Relaxed structures: W2MoN3

One point defect at a time was put into W2MoN3: Mo vacancy; W-on-Mo antisite; N interstitial. The perfect cell has 24 atoms. Its lattice was held, and the atoms relaxed.

A neutral Mo vacancy in W2MoN3 (P-6m2), 24-atom cell, relaxed in PBEsol (VASP):
{"group": "P-6m2", "cell": {"a": 5.697, "c": 8.591}, "sites": [["Mo", "3k", 0.0003, 0.5001, 0.5], ["N", "1c", "1/3", "2/3", 0], ["N", "2h", "1/3", "2/3", 0.3362], ["N", "3j", 0.332, 0.166, 0], ["N", "6n", 0.3365, 0.1682, 0.3256], ["W", "2g", 0, 0, 0.176], ["W", "6n", 0.5021, 0.0043, 0.1676]]}

A neutral W-on-Mo antisite in W2MoN3 (P-6m2), 24-atom cell, relaxed in PBEsol (VASP):
{"group": "P-6m2", "cell": {"a": 5.697, "c": 8.591}, "sites": [["Mo", "3k", 0.0198, 0.5099, 0.5], ["N", "1c", "1/3", "2/3", 0], ["N", "2h", "1/3", "2/3", 0.3208], ["N", "3j", 0.3334, 0.1667, 0], ["N", "6n", 0.3323, 0.1662, 0.3284], ["W", "1b", 0, 0, 0.5], ["W", "2g", 0, 0, 0.1671], ["W", "6n", 0.0002, 0.5001, 0.1662]]}

A neutral N interstitial in W2MoN3 (P-6m2), 24-atom cell, relaxed in PBEsol (VASP):
{"group": "P3m1", "cell": {"a": 5.697, "c": 8.591}, "sites": [["Mo", "1c", "2/3", "1/3", 0.4933], ["Mo", "3d", 0.1812, 0.3624, 0.476], ["N", "1a", 0, 0, 0.001], ["N", "1a", 0, 0, 0.3041], ["N", "1a", 0, 0, 0.5761], ["N", "1a", 0, 0, 0.726], ["N", "3d", 0.5002, 0.0005, 0.6751], ["N", "3d", 0.5037, 0.0075, 0.0002], ["N", "3d", 0.504, 0.008, 0.317], ["W", "1c", "2/3", "1/3", 0.1624], ["W", "1c", "2/3", "1/3", 0.8315], ["W", "3d", 0.1688, 0.3376, 0.1596], ["W", "3d", 0.1745, 0.3489, 0.8406]]}
